Relaxed structures from a DFT study of Bi on Ge's site in GeTe (R3m)

They can include metastable forms and reference structures, such as a clean host or a free molecule. Learned potentials proposed many of the starting structures, and made any amorphous part.

A periodic cell (BiGe24Te25, charge +1), relaxed in r2SCAN+rVV10:
50
Lattice="0 0 -10.8076 10.4285 6.0209 -3.6025 0 -12.0418 -3.6025" pbc="T T T"
Ge 8.323 -4.825 -14.443
Ge 10.416 -1.167 -14.419
Te 2.109 -6.011 -12.961
Te 6.271 -6.014 -12.953
Te 4.178 -2.395 -12.968
Te 6.278 1.203 -12.952
Te 0.022 -9.508 -12.864
Te 8.364 -2.392 -12.947
Te 8.274 4.772 -12.892
Ge 4.157 -7.239 -10.865
Ge 8.314 -7.239 -10.906
Ge 2.077 -3.64 -10.861
Ge 6.169 -3.59 -10.913
Ge 10.409 -3.62 -10.902
Ge 4.181 -0.018 -10.854
Ge 8.332 -0.016 -10.864
Ge 6.209 3.579 -10.837
Ge 10.412 3.595 -10.839
Te 4.187 -4.813 -9.359
Te 8.309 -4.778 -9.433
Te 6.283 -1.195 -9.355
Te 2.109 -8.413 -9.343
Te 0.019 -4.775 -9.328
Te 2.209 -1.258 -9.264
Te 4.18 2.407 -9.339
Te 8.36 2.411 -9.347
Ge 2.063 -6.035 -7.26
Ge 6.213 -6.035 -7.254
Ge 8.317 -2.414 -7.256
Ge 10.406 1.118 -7.311
Ge 6.244 1.191 -7.259
Ge 4.202 -2.444 -7.218
Ge 2.077 1.198 -7.235
Te 0.023 -7.229 -5.76
Te 8.363 0.002 -5.757
Te 6.277 3.621 -5.754
Te 4.183 -7.212 -5.748
Te 2.116 -3.606 -5.745
Te 6.308 -3.624 -5.722
Te 0.023 0.008 -5.738
Te 4.204 0.003 -5.742
Ge 4.15 -4.827 -3.666
Ge 2.064 -1.212 -3.698
Ge 6.229 -1.221 -3.657
Ge 4.216 2.429 -3.697
Ge 8.311 2.372 -3.655
Bi 10.424 6.016 -3.701
Ge 2.079 -8.422 -3.648
Te 0.016 -2.459 -2.228
Te 2.146 1.235 -2.194

A periodic cell (BiGe24Te25, charge -1), relaxed in r2SCAN+rVV10:
50
Lattice="0 0 -10.8076 10.4285 6.0209 -3.6025 0 -12.0418 -3.6025" pbc="T T T"
Ge 8.323 -4.849 -14.469
Ge 10.422 -1.19 -14.45
Te 2.116 -6.016 -12.969
Te 4.186 -2.38 -12.973
Te 8.374 -2.385 -12.95
Te 0.002 -9.561 -12.858
Te 6.241 -6.043 -12.915
Te 6.269 1.221 -12.949
Te 8.182 4.724 -12.704
Ge 6.229 3.596 -10.952
Ge 4.198 -7.256 -10.925
Ge 2.078 -3.625 -10.866
Ge 6.185 -3.6 -10.93
Ge 4.149 0.02 -10.866
Ge 8.32 0.004 -10.889
Ge 10.39 3.615 -10.867
Te 4.202 -4.815 -9.365
Te 8.349 -4.778 -9.432
Te 6.275 -1.176 -9.366
Te 2.109 -8.424 -9.319
Te 0.02 -4.771 -9.334
Te 2.156 -1.243 -9.253
Te 8.313 2.408 -9.315
Te 10.42 6.017 -9.301
Te 4.117 2.377 -9.23
Ge 0.048 -9.643 -7.385
Ge 8.357 4.825 -7.388
Ge 6.283 -6.062 -7.265
Ge 2.082 -6.045 -7.271
Ge 8.328 -2.415 -7.262
Ge 10.403 1.133 -7.33
Ge 2.149 1.24 -7.341
Ge 6.248 1.24 -7.321
Ge 4.181 -2.42 -7.249
Te 0.032 -7.228 -5.766
Te 8.361 0.027 -5.761
Te 4.192 -7.224 -5.742
Te 2.123 -3.598 -5.75
Te 6.303 -3.619 -5.731
Te 4.189 0.018 -5.716
Te 6.263 3.617 -5.725
Ge 2.1 -1.156 -3.785
Ge 4.201 2.425 -3.796
Bi 10.387 5.992 -3.834
Ge 2.09 -8.461 -3.658
Ge 4.16 -4.84 -3.684
Ge 6.234 -1.2 -3.67
Ge 8.322 2.451 -3.663
Te 0.035 -2.425 -2.232
Te 2.129 1.23 -2.183

A periodic cell (BiGe24Te25, atomic moments summing to 0.6 μB), relaxed in r2SCAN+rVV10:
50
Lattice="0 0 -10.8076 10.4285 6.0209 -3.6025 0 -12.0418 -3.6025" pbc="T T T"
Ge 8.318 -4.851 -14.449
Ge 10.413 -1.183 -14.426
Te 2.108 -6.021 -12.958
Te 4.182 -2.399 -12.964
Te 6.267 1.202 -12.953
Te 0.007 -9.535 -12.852
Te 6.253 -6.038 -12.926
Te 8.366 -2.399 -12.942
Te 8.214 4.731 -12.777
Ge 4.18 -7.252 -10.892
Ge 2.075 -3.647 -10.856
Ge 6.176 -3.6 -10.914
Ge 8.323 -0.019 -10.867
Ge 6.241 3.595 -10.901
Ge 4.157 -0.004 -10.838
Ge 10.393 3.605 -10.847
Te 4.194 -4.821 -9.355
Te 8.334 -4.785 -9.43
Te 2.109 -8.426 -9.329
Te 0.017 -4.787 -9.319
Te 2.187 -1.266 -9.251
Te 6.276 -1.199 -9.35
Te 4.146 2.383 -9.275
Te 8.334 2.401 -9.324
Ge 0.018 -9.644 -7.335
Ge 2.07 -6.045 -7.26
Ge 8.316 -2.416 -7.251
Ge 10.404 1.118 -7.313
Ge 2.121 1.214 -7.288
Ge 6.249 1.215 -7.29
Ge 8.336 4.806 -7.342
Ge 6.236 -6.06 -7.237
Ge 4.19 -2.44 -7.221
Te 0.024 -7.236 -5.757
Te 8.359 0.008 -5.754
Te 4.186 -7.231 -5.745
Te 2.114 -3.612 -5.741
Te 6.299 -3.63 -5.718
Te 0.009 -0.001 -5.717
Te 4.198 0.003 -5.725
Te 6.271 3.611 -5.737
Ge 4.213 2.426 -3.761
Ge 4.151 -4.838 -3.667
Ge 2.089 -1.188 -3.736
Ge 6.231 -1.221 -3.659
Ge 2.081 -8.452 -3.632
Ge 8.308 2.396 -3.636
Te 0.03 -2.447 -2.229
Te 2.143 1.229 -2.186
Bi 0.002 -0.01 -0.188

A periodic cell (BiGe49Te50, charge +1), relaxed in r2SCAN+rVV10:
100
Lattice="10.4285 -6.0209 -7.205 0 12.0418 -7.205 10.4285 6.0209 7.205" pbc="T T T"
Ge 10.43 3.542 -10.845
Ge 8.336 7.174 -10.826
Ge 12.525 7.175 -10.828
Te 10.426 -1.142 -9.367
Te 8.343 2.459 -9.367
Te 12.508 2.458 -9.368
Te 6.248 6.068 -9.361
Te 10.425 6.07 -9.368
Te 14.603 6.069 -9.363
Te 4.169 9.688 -9.373
Te 8.341 9.7 -9.357
Te 12.508 9.699 -9.355
Te 16.681 9.688 -9.374
Ge 10.43 8.333 -7.253
Ge 4.236 11.996 -7.252
Ge 16.623 11.996 -7.25
Ge 10.43 1.153 -7.239
Ge 8.348 4.756 -7.236
Ge 12.513 4.758 -7.234
Ge 6.266 8.361 -7.242
Ge 14.596 8.361 -7.242
Ge 8.358 11.979 -7.241
Ge 12.501 11.979 -7.24
Te 8.334 0.074 -5.759
Te 12.516 0.073 -5.758
Te 6.255 3.665 -5.757
Te 10.425 3.666 -5.764
Te 14.597 3.666 -5.76
Te 4.177 7.265 -5.763
Te 8.34 7.265 -5.766
Te 12.51 7.268 -5.765
Te 16.672 7.265 -5.763
Te 6.277 10.886 -5.766
Te 10.424 10.867 -5.771
Te 14.572 10.887 -5.765
Te 10.425 -3.435 -5.688
Te 2.218 10.843 -5.71
Te 18.632 10.846 -5.712
Ge 4.231 2.383 -3.656
Ge 16.629 2.384 -3.653
Ge 10.431 13.102 -3.687
Ge 6.259 -1.259 -3.637
Ge 14.601 -1.26 -3.636
Ge 10.43 -1.212 -3.591
Ge 8.356 2.374 -3.621
Ge 12.504 2.375 -3.622
Ge 2.089 5.962 -3.638
Ge 6.269 5.967 -3.623
Ge 10.431 5.968 -3.63
Ge 14.593 5.966 -3.623
Ge 18.774 5.963 -3.638
Ge 4.186 9.56 -3.611
Ge 8.347 9.556 -3.633
Ge 12.513 9.555 -3.633
Ge 16.674 9.559 -3.612
Ge 6.26 13.186 -3.641
Ge 14.602 13.185 -3.641
Te 10.425 15.656 -2.251
Te 2.104 1.284 -2.207
Te 6.266 1.269 -2.161
Te 14.583 1.269 -2.161
Te 18.746 1.286 -2.208
Te 4.173 4.877 -2.159
Te 8.344 4.878 -2.151
Te 12.507 4.877 -2.151
Te 16.679 4.878 -2.158
Te 6.264 8.471 -2.152
Te 10.425 8.473 -2.153
Te 14.585 8.47 -2.152
Te 8.339 12.078 -2.171
Te 12.513 12.078 -2.171
Te 10.426 1.29 -2.13
Ge 2.11 3.603 -0.019
Ge 6.262 3.565 -0.03
Ge 10.43 3.569 -0.015
Ge 14.6 3.565 -0.03
Ge 18.751 3.603 -0.019
Ge 4.175 7.176 -0.03
Ge 8.343 7.177 -0.024
Ge 12.518 7.176 -0.024
Ge 16.687 7.177 -0.031
Ge 6.259 10.777 -0.026
Ge 10.431 10.782 -0.04
Ge 14.603 10.778 -0.024
Ge 8.318 14.36 -0.046
Ge 12.541 14.359 -0.048
Te 4.178 2.472 1.447
Te 8.338 2.468 1.446
Te 12.512 2.468 1.445
Te 16.673 2.472 1.447
Te 6.25 6.081 1.445
Te 10.425 6.089 1.447
Te 14.602 6.081 1.443
Te 8.345 9.692 1.441
Te 12.505 9.692 1.44
Te 10.425 13.302 1.43
Ge 8.323 4.752 3.527
Ge 12.539 4.752 3.526
Ge 10.431 8.4 3.541
Bi 10.427 5.97 7.126

A periodic cell (BiGe49Te50, charge -1), relaxed in r2SCAN+rVV10:
100
Lattice="10.4285 -6.0209 -7.205 0 12.0418 -7.205 10.4285 6.0209 7.205" pbc="T T T"
Ge 10.404 3.527 -10.825
Ge 8.305 7.116 -10.823
Ge 12.496 7.148 -10.831
Te 10.421 -1.149 -9.359
Te 12.506 2.46 -9.351
Te 14.59 6.081 -9.367
Te 4.161 9.697 -9.375
Te 16.707 9.705 -9.367
Te 8.288 2.458 -9.344
Te 6.201 6.04 -9.301
Te 10.389 6.048 -9.34
Te 8.33 9.691 -9.331
Te 12.492 9.688 -9.348
Ge 8.316 4.732 -7.261
Ge 14.625 8.376 -7.251
Ge 8.346 11.97 -7.253
Ge 10.43 1.134 -7.245
Ge 12.51 4.756 -7.229
Ge 10.421 8.325 -7.232
Ge 6.25 8.358 -7.239
Ge 16.745 11.946 -7.191
Ge 4.177 11.968 -7.223
Ge 12.511 11.978 -7.239
Te 8.327 0.07 -5.765
Te 12.499 0.051 -5.75
Te 10.413 3.668 -5.771
Te 4.159 7.268 -5.754
Te 12.518 7.277 -5.761
Te 16.685 7.286 -5.754
Te 6.255 10.892 -5.751
Te 10.415 10.869 -5.761
Te 14.586 10.895 -5.758
Te 10.377 -3.498 -5.659
Te 6.217 3.645 -5.733
Te 14.596 3.673 -5.745
Te 8.318 7.262 -5.749
Te 2.123 10.857 -5.722
Te 18.568 10.778 -5.471
Ge 4.175 2.344 -3.745
Ge 16.674 9.574 -3.707
Ge 10.437 13.107 -3.689
Ge 6.266 -1.267 -3.622
Ge 14.611 -1.275 -3.616
Ge 10.414 -1.236 -3.601
Ge 8.336 2.353 -3.611
Ge 12.517 2.36 -3.624
Ge 16.639 2.369 -3.649
Ge 2.083 5.958 -3.628
Ge 6.235 5.953 -3.604
Ge 10.431 5.966 -3.634
Ge 14.605 6.003 -3.608
Ge 18.776 5.964 -3.623
Ge 12.553 9.539 -3.585
Ge 4.171 9.557 -3.632
Ge 8.341 9.568 -3.631
Ge 6.267 13.203 -3.634
Ge 14.604 13.176 -3.626
Te 10.45 15.679 -2.27
Te 2.088 1.26 -2.179
Te 6.23 1.269 -2.176
Te 18.779 1.306 -2.229
Te 12.504 12.082 -2.157
Te 10.419 1.284 -2.12
Te 14.584 1.266 -2.145
Te 4.142 4.855 -2.14
Te 8.329 4.874 -2.144
Te 12.509 4.881 -2.146
Te 16.67 4.877 -2.148
Te 6.245 8.477 -2.143
Te 10.411 8.481 -2.145
Te 8.337 12.104 -2.149
Te 14.534 8.443 -2.013
Ge 12.602 7.224 -0.097
Ge 16.68 7.191 -0.066
Ge 14.625 10.745 -0.072
Ge 2.058 3.547 -0.005
Ge 6.24 3.549 -0.036
Ge 10.44 3.587 -0.007
Ge 14.613 3.556 -0.026
Ge 18.759 3.578 -0.008
Ge 4.162 7.165 -0.038
Ge 8.358 7.165 0
Ge 6.266 10.785 -0.031
Ge 10.445 10.774 -0.025
Ge 12.53 14.378 -0.031
Ge 8.355 14.451 -0.022
Te 8.329 2.478 1.442
Te 6.229 6.075 1.447
Te 8.338 9.7 1.446
Te 10.418 13.307 1.445
Te 4.146 2.46 1.46
Te 12.512 2.475 1.453
Te 16.677 2.46 1.465
Te 10.434 6.092 1.475
Te 14.592 6.086 1.467
Te 12.505 9.687 1.477
Ge 8.383 4.789 3.482
Ge 12.571 4.813 3.472
Ge 10.51 8.383 3.467
Bi 10.342 5.938 7.001

A periodic cell (BiGe49Te50, atomic moments summing to 0.5 μB), relaxed in r2SCAN+rVV10:
100
Lattice="10.4285 -6.0209 -7.205 0 12.0418 -7.205 10.4285 6.0209 7.205" pbc="T T T"
Ge 10.441 3.538 -10.819
Ge 12.533 7.148 -10.813
Ge 8.348 7.164 -10.82
Te 10.421 -1.146 -9.357
Te 8.338 2.457 -9.351
Te 12.531 2.459 -9.351
Te 6.252 6.072 -9.359
Te 4.153 9.695 -9.36
Te 16.68 9.689 -9.367
Te 10.438 6.059 -9.345
Te 14.614 6.055 -9.328
Te 8.347 9.692 -9.346
Te 12.51 9.696 -9.34
Ge 10.424 1.147 -7.229
Ge 12.52 4.748 -7.244
Ge 8.346 4.756 -7.22
Ge 10.432 8.335 -7.229
Ge 6.256 8.368 -7.233
Ge 14.598 8.364 -7.229
Ge 4.184 11.96 -7.188
Ge 8.352 11.981 -7.23
Ge 12.504 11.979 -7.235
Ge 16.642 11.984 -7.225
Te 12.516 0.071 -5.753
Te 10.427 3.665 -5.761
Te 8.336 7.267 -5.752
Te 12.517 7.262 -5.752
Te 16.675 7.261 -5.755
Te 10.428 10.869 -5.758
Te 10.442 -3.46 -5.672
Te 8.337 0.062 -5.748
Te 6.252 3.664 -5.744
Te 14.605 3.656 -5.744
Te 4.173 7.271 -5.749
Te 18.672 10.85 -5.711
Te 6.275 10.883 -5.747
Te 14.58 10.886 -5.746
Te 2.256 10.802 -5.561
Ge 16.637 2.374 -3.713
Ge 4.156 9.585 -3.666
Ge 10.427 13.102 -3.673
Ge 6.249 -1.265 -3.613
Ge 14.593 -1.263 -3.619
Ge 10.435 -1.22 -3.585
Ge 4.228 2.379 -3.641
Ge 8.346 2.365 -3.608
Ge 12.515 2.362 -3.604
Ge 2.082 5.963 -3.618
Ge 6.269 5.988 -3.59
Ge 10.433 5.964 -3.614
Ge 14.605 5.965 -3.598
Ge 18.77 5.965 -3.621
Ge 8.328 9.54 -3.58
Ge 12.515 9.563 -3.62
Ge 16.677 9.558 -3.61
Ge 6.251 13.183 -3.619
Ge 14.594 13.196 -3.621
Te 10.403 15.665 -2.253
Te 2.09 1.295 -2.207
Te 14.599 1.27 -2.168
Te 18.724 1.278 -2.189
Te 16.686 4.864 -2.152
Te 8.338 12.08 -2.158
Te 12.512 12.087 -2.15
Te 6.262 1.265 -2.144
Te 10.427 1.284 -2.12
Te 4.172 4.873 -2.15
Te 8.344 4.872 -2.138
Te 12.515 4.869 -2.14
Te 6.292 8.453 -2.072
Te 10.437 8.473 -2.138
Te 14.594 8.474 -2.138
Ge 8.286 7.208 -0.059
Ge 2.105 3.598 -0.006
Ge 6.252 3.557 -0.017
Ge 10.425 3.58 0.007
Ge 14.608 3.559 -0.024
Ge 18.77 3.579 -0.002
Ge 4.172 7.192 -0.041
Ge 12.508 7.163 -0.001
Ge 16.689 7.168 -0.029
Ge 6.24 10.757 -0.043
Ge 10.421 10.781 -0.016
Ge 14.595 10.78 -0.014
Ge 8.32 14.368 -0.023
Ge 12.534 14.4 -0.004
Te 4.171 2.465 1.463
Te 8.334 2.467 1.458
Te 12.517 2.469 1.452
Te 16.684 2.461 1.46
Te 6.245 6.085 1.458
Te 10.415 6.092 1.464
Te 14.61 6.072 1.454
Te 8.338 9.69 1.466
Te 12.505 9.69 1.451
Te 10.425 13.303 1.451
Ge 8.296 4.785 3.513
Ge 12.506 4.774 3.521
Ge 10.381 8.391 3.527
Bi 10.436 5.973 7.065

A periodic cell (BiGe49Te50, charge +1), relaxed in r2SCAN+rVV10:
100
Lattice="10.4285 -6.0209 -7.205 0 12.0418 -7.205 10.4285 6.0209 7.205" pbc="T T T"
Ge 10.428 3.603 -10.829
Ge 8.335 7.231 -10.829
Ge 12.518 7.229 -10.829
Te 10.428 -1.201 -9.38
Te 8.34 2.408 -9.368
Te 12.515 2.408 -9.367
Te 6.254 6.023 -9.368
Te 10.427 6.023 -9.376
Te 14.601 6.022 -9.368
Te 4.174 9.633 -9.378
Te 8.342 9.642 -9.366
Te 12.513 9.641 -9.366
Te 16.682 9.633 -9.378
Ge 10.428 1.204 -7.237
Ge 8.354 4.818 -7.236
Ge 12.501 4.819 -7.235
Ge 6.261 8.424 -7.237
Ge 10.427 8.407 -7.238
Ge 14.595 8.425 -7.236
Te 8.334 0.021 -5.769
Te 12.521 0.021 -5.769
Te 6.263 3.617 -5.771
Te 10.428 3.612 -5.771
Te 14.593 3.616 -5.771
Te 4.185 7.21 -5.771
Te 8.343 7.222 -5.77
Te 12.511 7.223 -5.77
Te 16.672 7.212 -5.769
Te 6.278 10.833 -5.769
Te 10.427 10.83 -5.772
Te 14.579 10.834 -5.768
Te 10.429 -3.476 -5.709
Te 2.21 10.769 -5.709
Te 18.644 10.769 -5.707
Ge 4.239 2.444 -3.663
Ge 16.618 2.444 -3.663
Ge 10.428 13.163 -3.666
Ge 6.257 -1.205 -3.635
Ge 10.427 -1.176 -3.598
Ge 14.598 -1.206 -3.634
Ge 8.353 2.425 -3.618
Ge 12.502 2.424 -3.617
Ge 2.086 6.019 -3.635
Ge 6.274 6.02 -3.621
Ge 10.427 6.018 -3.621
Ge 14.581 6.021 -3.62
Ge 18.769 6.019 -3.634
Ge 4.194 9.616 -3.595
Ge 8.35 9.613 -3.621
Ge 12.506 9.614 -3.621
Ge 16.659 9.616 -3.594
Ge 6.255 13.242 -3.636
Ge 14.599 13.243 -3.635
Te 2.125 1.228 -2.228
Te 6.268 1.212 -2.17
Te 14.589 1.212 -2.17
Te 18.731 1.226 -2.226
Te 4.18 4.825 -2.171
Te 8.345 4.823 -2.153
Te 12.51 4.824 -2.153
Te 16.676 4.825 -2.17
Te 10.428 8.424 -2.154
Te 8.341 12.031 -2.171
Te 12.515 12.031 -2.17
Te 10.428 15.613 -2.227
Te 10.427 1.232 -2.145
Te 6.278 8.418 -2.147
Te 14.578 8.417 -2.147
Ge 4.228 0.001 -0.031
Ge 8.349 -0.004 -0.024
Ge 12.506 -0.003 -0.023
Ge 16.629 0.001 -0.031
Ge 6.258 3.613 -0.026
Ge 10.427 3.613 -0.017
Ge 14.598 3.613 -0.027
Ge 2.112 3.656 -0.029
Ge 18.743 3.655 -0.028
Ge 4.176 7.229 -0.024
Ge 8.344 7.224 -0.017
Ge 12.512 7.223 -0.018
Ge 16.68 7.23 -0.024
Ge 6.25 10.831 -0.024
Ge 10.427 10.833 -0.029
Ge 14.604 10.83 -0.026
Ge 8.316 14.404 -0.03
Ge 12.538 14.403 -0.03
Te 4.176 2.412 1.438
Te 8.341 2.41 1.439
Te 12.516 2.411 1.438
Te 16.678 2.411 1.437
Te 6.257 6.022 1.437
Te 10.428 6.022 1.441
Te 14.598 6.022 1.437
Te 8.343 9.638 1.436
Te 12.513 9.637 1.435
Te 10.427 13.241 1.436
Ge 8.323 4.802 3.538
Ge 12.534 4.802 3.538
Ge 10.428 8.446 3.539
Bi 10.428 6.028 7.133

A periodic cell (BiGe24Te25, charge +1), relaxed in HSE06:
50
Lattice="0 0 -10.8076 10.4285 6.0209 -3.6025 0 -12.0418 -3.6025" pbc="T T T"
Ge 8.321 -4.824 -14.438
Ge 10.417 -1.178 -14.419
Te 2.107 -6.013 -12.966
Te 6.27 -6.016 -12.958
Te 4.182 -2.397 -12.968
Te 8.364 -2.393 -12.951
Te 6.278 1.203 -12.961
Te 0.023 -9.504 -12.88
Te 8.269 4.769 -12.904
Ge 4.158 -7.236 -10.856
Ge 2.076 -3.646 -10.854
Ge 6.179 -3.595 -10.901
Ge 10.41 -3.621 -10.899
Ge 4.188 -0.011 -10.851
Ge 8.331 -0.017 -10.86
Ge 6.213 3.583 -10.833
Ge 10.414 3.592 -10.836
Te 4.186 -4.811 -9.365
Te 8.327 -4.791 -9.428
Te 6.281 -1.197 -9.363
Te 8.358 2.411 -9.355
Te 2.107 -8.413 -9.347
Te 0.015 -4.786 -9.335
Te 2.212 -1.256 -9.28
Te 4.179 2.409 -9.343
Ge 2.064 -6.034 -7.253
Ge 6.211 -6.031 -7.251
Ge 8.314 -2.407 -7.251
Ge 10.408 1.125 -7.298
Ge 6.245 1.193 -7.251
Ge 8.315 4.8 -7.301
Ge 4.193 -2.437 -7.216
Ge 2.078 1.198 -7.229
Te 0.019 -7.225 -5.764
Te 4.184 -7.212 -5.756
Te 8.361 0.002 -5.761
Te 6.275 3.62 -5.76
Te 2.114 -3.607 -5.748
Te 6.297 -3.62 -5.732
Te 0.021 0.006 -5.742
Te 4.2 0.003 -5.745
Ge 4.151 -4.824 -3.655
Ge 2.07 -1.218 -3.694
Ge 6.234 -1.22 -3.651
Ge 4.213 2.428 -3.683
Ge 8.313 2.367 -3.65
Bi 10.424 6.017 -3.697
Ge 2.087 -8.418 -3.646
Te 0.017 -2.439 -2.222
Te 2.128 1.224 -2.202

A periodic cell (BiGe24Te25, net moment 1 μB), relaxed in HSE06:
50
Lattice="0 0 -10.8076 10.4285 6.0209 -3.6025 0 -12.0418 -3.6025" pbc="T T T"
Te 10.427 -3.53 -16.475
Ge 8.32 -4.856 -14.437
Ge 10.418 -1.195 -14.425
Te 2.107 -6.025 -12.962
Te 4.181 -2.398 -12.966
Te 8.365 -2.403 -12.95
Te 6.266 1.198 -12.964
Te 6.252 -6.039 -12.935
Te 8.22 4.735 -12.778
Ge 4.184 -7.253 -10.882
Ge 6.18 -3.601 -10.904
Ge 8.327 -0.019 -10.864
Ge 6.26 3.606 -10.911
Ge 2.078 -3.649 -10.847
Ge 4.156 -0.005 -10.82
Ge 10.389 3.599 -10.837
Te 4.195 -4.827 -9.362
Te 8.346 -4.79 -9.438
Te 6.277 -1.199 -9.359
Te 2.112 -8.424 -9.334
Te 0.013 -4.79 -9.33
Te 2.161 -1.259 -9.27
Te 4.146 2.386 -9.281
Te 8.333 2.4 -9.33
Ge 0.022 -9.648 -7.33
Ge 2.065 -6.038 -7.254
Ge 10.409 1.122 -7.301
Ge 2.126 1.222 -7.286
Ge 6.247 1.219 -7.28
Ge 8.343 4.809 -7.338
Ge 6.242 -6.063 -7.221
Ge 4.183 -2.437 -7.222
Ge 8.318 -2.413 -7.248
Te 0.021 -7.234 -5.763
Te 4.177 -7.229 -5.759
Te 8.358 0.006 -5.759
Te 2.11 -3.607 -5.747
Te 6.298 -3.628 -5.726
Te 0.012 -0.006 -5.729
Te 4.195 0.004 -5.734
Te 6.273 3.615 -5.749
Ge 4.211 2.422 -3.751
Bi 10.419 6.011 -3.768
Ge 4.15 -4.831 -3.659
Ge 2.093 -1.189 -3.73
Ge 6.234 -1.223 -3.651
Ge 2.078 -8.455 -3.617
Ge 8.305 2.403 -3.621
Te 0.034 -2.43 -2.231
Te 2.137 1.222 -2.19

A periodic cell (BiGe24Te25, charge -1), relaxed in HSE06:
50
Lattice="0 0 -10.8076 10.4285 6.0209 -3.6025 0 -12.0418 -3.6025" pbc="T T T"
Te 10.415 -3.549 -16.497
Ge 8.319 -4.856 -14.43
Ge 10.426 -1.197 -14.442
Te 2.104 -6.023 -12.977
Te 4.188 -2.38 -12.989
Te 8.372 -2.392 -12.96
Te 6.282 1.224 -12.985
Te 6.235 -6.051 -12.935
Te 8.132 4.694 -12.652
Ge 6.236 3.599 -10.958
Ge 4.202 -7.256 -10.904
Ge 2.084 -3.631 -10.853
Ge 6.188 -3.59 -10.922
Ge 8.325 -0.005 -10.871
Ge 4.138 0.015 -10.819
Ge 10.383 3.607 -10.825
Te 8.376 -4.761 -9.477
Te 4.206 -4.813 -9.378
Te 6.265 -1.187 -9.371
Te 2.112 -8.424 -9.34
Te 0.015 -4.779 -9.343
Te 2.13 -1.245 -9.293
Te 8.306 2.403 -9.33
Te 10.417 6.015 -9.318
Te 4.083 2.358 -9.206
Ge 0.069 -9.637 -7.378
Ge 8.388 4.842 -7.374
Ge 2.08 -6.025 -7.263
Ge 8.327 -2.403 -7.252
Ge 10.416 1.135 -7.321
Ge 6.247 1.245 -7.302
Ge 2.178 1.257 -7.349
Ge 6.311 -6.063 -7.232
Ge 4.178 -2.418 -7.237
Te 2.128 -10.811 -5.81
Te 0.035 -7.222 -5.781
Te 4.198 -7.213 -5.783
Te 2.116 -3.593 -5.753
Te 8.366 0.027 -5.779
Te 6.269 3.617 -5.758
Te 6.3 -3.619 -5.739
Te 4.191 0.019 -5.741
Ge 2.116 -1.141 -3.776
Ge 4.185 2.414 -3.774
Bi 10.325 5.961 -3.84
Ge 4.161 -4.833 -3.668
Ge 6.253 -1.206 -3.66
Ge 2.083 -8.469 -3.615
Ge 8.335 2.475 -3.63
Te 0.062 -2.406 -2.27

A periodic cell (BiGe24Te25, charge +1), relaxed in DD-RSH-CAM:
50
Lattice="0 0 -10.8076 10.4285 6.0209 -3.6025 0 -12.0418 -3.6025" pbc="T T T"
Ge 8.32 -4.824 -14.447
Ge 10.417 -1.167 -14.428
Te 2.108 -6.009 -12.954
Te 4.177 -2.394 -12.959
Te 0.022 -9.51 -12.859
Te 6.267 -6.017 -12.945
Te 8.366 -2.391 -12.941
Te 6.275 1.2 -12.946
Te 8.269 4.771 -12.887
Ge 4.158 -7.235 -10.87
Ge 2.077 -3.639 -10.867
Ge 6.168 -3.59 -10.921
Ge 10.412 -3.62 -10.911
Ge 4.181 -0.016 -10.862
Ge 8.335 -0.016 -10.872
Ge 6.208 3.58 -10.844
Ge 10.414 3.595 -10.844
Te 4.184 -4.811 -9.351
Te 8.308 -4.776 -9.427
Te 6.282 -1.196 -9.352
Te 2.108 -8.412 -9.339
Te 0.018 -4.777 -9.322
Te 2.211 -1.258 -9.259
Te 4.179 2.405 -9.332
Te 8.355 2.41 -9.343
Ge 2.063 -6.035 -7.266
Ge 6.211 -6.034 -7.261
Ge 8.318 -2.408 -7.262
Ge 10.404 1.114 -7.317
Ge 6.246 1.191 -7.265
Ge 8.317 4.802 -7.31
Ge 4.202 -2.44 -7.224
Ge 2.08 1.197 -7.24
Te 0.021 -7.233 -5.753
Te 4.181 -7.212 -5.74
Te 2.117 -3.609 -5.737
Te 6.305 -3.624 -5.718
Te 0.021 0.008 -5.731
Te 4.204 0.003 -5.733
Te 8.358 0.003 -5.746
Te 6.277 3.619 -5.748
Ge 2.083 -8.42 -3.651
Ge 4.153 -4.824 -3.668
Ge 2.068 -1.213 -3.704
Ge 6.232 -1.222 -3.662
Ge 4.218 2.433 -3.704
Ge 8.312 2.371 -3.659
Bi 10.427 6.015 -3.71
Te 0.019 -2.464 -2.223
Te 2.145 1.234 -2.191

A periodic cell (BiGe24Te25, net moment 1 μB), relaxed in DD-RSH-CAM:
50
Lattice="0 0 -10.8076 10.4285 6.0209 -3.6025 0 -12.0418 -3.6025" pbc="T T T"
Te 10.427 -3.525 -16.45
Ge 8.321 -4.855 -14.452
Ge 10.418 -1.19 -14.437
Te 4.177 -2.396 -12.953
Te 2.107 -6.025 -12.948
Te 6.252 -6.04 -12.92
Te 8.364 -2.402 -12.937
Te 6.266 1.197 -12.946
Te 8.237 4.745 -12.779
Ge 4.183 -7.251 -10.897
Ge 2.077 -3.646 -10.862
Ge 6.175 -3.599 -10.922
Ge 8.327 -0.019 -10.878
Ge 6.257 3.604 -10.923
Ge 10.39 3.599 -10.852
Ge 4.154 -0.006 -10.837
Te 8.333 -4.784 -9.427
Te 2.111 -8.425 -9.318
Te 0.013 -4.786 -9.315
Te 4.194 -4.826 -9.347
Te 6.277 -1.199 -9.345
Te 4.151 2.389 -9.271
Te 8.333 2.4 -9.316
Te 2.166 -1.262 -9.245
Ge 8.346 4.81 -7.351
Ge 0.019 -9.65 -7.345
Ge 2.064 -6.04 -7.269
Ge 8.32 -2.415 -7.263
Ge 10.408 1.117 -7.319
Ge 2.125 1.221 -7.3
Ge 6.248 1.217 -7.294
Ge 6.242 -6.062 -7.24
Ge 4.187 -2.439 -7.233
Te 0.021 -7.238 -5.75
Te 4.176 -7.229 -5.741
Te 2.11 -3.609 -5.733
Te 6.302 -3.63 -5.711
Te 0.012 -0.006 -5.714
Te 4.194 0.004 -5.718
Te 8.358 0.005 -5.744
Te 6.273 3.615 -5.733
Ge 4.216 2.425 -3.764
Bi 10.414 6.008 -3.772
Ge 4.151 -4.831 -3.674
Ge 2.09 -1.191 -3.745
Ge 6.233 -1.223 -3.666
Ge 2.076 -8.456 -3.634
Ge 8.306 2.402 -3.64
Te 0.033 -2.444 -2.22
Te 2.139 1.223 -2.175
